Relaxed structures: Ba2TiSnO6

Hydrostatic pressure was applied to Ba2TiSnO6. The atoms and the lattice relaxed at each pressure.

Ba2TiSnO6 (P4/mmm), at 2.5 GPa, relaxed in PBEsol (ABINIT):
{"group": "P4/mmm", "cell": {"a": 4.041, "c": 8.042}, "sites": [["Ba", "2g", 0, 0, 0.2422], ["O", "2e", 0, 0.5, 0.5], ["O", "2f", 0, 0.5, 0], ["O", "2h", 0.5, 0.5, 0.2401], ["Sn", "1d", 0.5, 0.5, 0.5], ["Ti", "1c", 0.5, 0.5, 0]]}

Ba2TiSnO6 (P4/mmm), at 5 GPa, relaxed in PBEsol (ABINIT):
{"group": "P4/mmm", "cell": {"a": 4.023, "c": 8.006}, "sites": [["Ba", "2g", 0, 0, 0.2424], ["O", "2e", 0, 0.5, 0.5], ["O", "2f", 0, 0.5, 0], ["O", "2h", 0.5, 0.5, 0.2403], ["Sn", "1d", 0.5, 0.5, 0.5], ["Ti", "1c", 0.5, 0.5, 0]]}

Ba2TiSnO6 (P4/mmm), at 10 GPa, relaxed in PBEsol (ABINIT):
{"group": "P4/mmm", "cell": {"a": 3.988, "c": 7.94}, "sites": [["Ba", "2g", 0, 0, 0.2427], ["O", "2e", 0, 0.5, 0.5], ["O", "2f", 0, 0.5, 0], ["O", "2h", 0.5, 0.5, 0.2405], ["Sn", "1d", 0.5, 0.5, 0.5], ["Ti", "1c", 0.5, 0.5, 0]]}
